Relaxed structures: Ge3Se2Te

In Ge3Se2Te, one Te atom in 8 was replaced by S or As. All runs used one cell of 48 atoms, in which the atoms and the lattice relaxed.

Ge3Se2Te (P21/m), relaxed in PBEsol:
{"group": "P2_1/m", "cell": {"a": 6.77, "b": 3.963, "c": 10.874, "beta": 101.71}, "sites": [["Ge", "2e", 0.1131, 0.75, 0.1632], ["Ge", "2e", 0.2383, 0.75, 0.5094], ["Ge", "2e", 0.341, 0.75, 0.8526], ["Se", "2e", 0.0178, 0.25, 0.304], ["Se", "2e", 0.2467, 0.25, 0.9935], ["Te", "2e", 0.4652, 0.25, 0.6553]]}

S substituting for Te in Ge3Se2Te (P21/m), 1 in 8, relaxed in PBEsol:
48
Lattice="-6.7402 7.8764 0.0325 -6.7402 -7.8764 0.0325 4.6022 0 10.6716" pbc="T T T"
Se -1.718 -1.046 0.123
Se -8.402 2.954 0.085
Se -8.376 -4.923 0.178
Se -8.458 -0.923 0.155
Ge -2.664 -2.968 1.569
Ge -9.385 -2.925 1.635
Ge -9.404 0.998 1.602
Ge -2.645 0.956 1.602
Ge -6.329 -4.923 1.765
Ge -6.331 -0.951 1.792
Ge -6.32 2.954 1.759
Ge -6.331 6.858 1.792
Se -7.269 -2.934 3.295
Se -7.284 1.015 3.299
Se -0.529 0.965 3.263
Se -7.284 4.892 3.299
Te -3.887 -1.031 3.713
Te -10.627 -0.938 3.745
Te -3.869 2.954 3.724
S -3.785 -4.923 3.988
Ge -2.685 -3.1 5.205
Ge -2.632 0.949 5.25
Ge -9.425 1.131 5.237
Ge -2.632 4.959 5.25
Ge -5.925 -4.923 5.296
Ge -6.19 2.954 5.443
Ge -6.231 -0.982 5.488
Ge 0.509 -0.987 5.456
Te -5.004 0.991 7.035
Te 1.739 0.974 7.023
Te -5.004 4.916 7.035
Te -5.001 -2.943 7.055
Se -1.614 -1.007 7.448
Se -1.585 2.954 7.427
Se -1.642 -4.923 7.49
Se -8.354 -0.962 7.481
Ge -2.588 -6.895 8.936
Ge -2.588 -2.951 8.936
Ge -2.555 1.007 8.931
Ge -2.555 4.9 8.931
Ge 0.477 2.954 9.027
Ge -6.285 -0.969 9.145
Ge 0.455 -1.001 9.113
Ge -6.26 2.954 9.154
Se -0.479 -2.951 10.631
Se -0.452 0.985 10.605
Se -0.452 4.923 10.605
Se -7.219 0.982 10.663

As substituting for Te in Ge3Se2Te (P21/m), 1 in 8, relaxed in PBEsol:
48
Lattice="-6.8523 7.8812 0.0644 -6.8523 -7.8812 0.0644 4.6292 0 10.3255" pbc="T T T"
Se -8.54 -4.926 0.111
Se -5.143 -2.954 0.073
Se -8.579 -0.972 0.13
Se -1.727 -0.999 0.066
Se -11.995 0.984 0.138
Se -5.141 0.987 0.068
Se -8.557 2.955 0.107
Se -5.141 4.924 0.068
Ge -2.7 0.988 1.515
Ge -9.552 -2.958 1.579
Ge -2.779 -3.011 1.563
Ge -9.632 1.041 1.628
Ge -6.373 -4.926 1.801
Ge -6.47 -0.961 1.764
Ge -6.466 2.955 1.776
Ge -6.47 6.872 1.764
Se -7.4 -2.963 3.345
Se -0.548 0.993 3.28
Se -7.422 0.994 3.352
Se -7.422 4.917 3.352
As -3.982 -4.926 3.479
Te -10.827 -0.979 3.648
Te -3.975 -0.992 3.584
Te -3.962 2.955 3.599
Ge -2.845 -3.139 4.968
Ge -9.697 1.169 5.032
Ge -6.044 -4.926 5.085
Ge -2.701 0.974 5.148
Ge -2.701 4.937 5.148
Ge 0.531 -0.988 5.246
Ge -6.321 -0.983 5.31
Ge -6.288 2.955 5.303
Te -5.097 -2.962 6.942
Te -5.095 0.98 6.932
Te 1.755 0.992 6.877
Te -5.095 4.931 6.932
Se -1.652 -4.926 7.201
Se -8.501 -0.978 7.242
Se -1.648 -0.992 7.177
Se -1.66 2.955 7.188
Ge -2.66 -6.902 8.648
Ge -2.66 -2.949 8.648
Ge -2.622 0.992 8.683
Ge -2.622 4.918 8.683
Ge 0.439 -0.983 8.847
Ge 0.476 2.955 8.761
Ge -6.413 -0.987 8.912
Ge -6.404 2.955 8.901
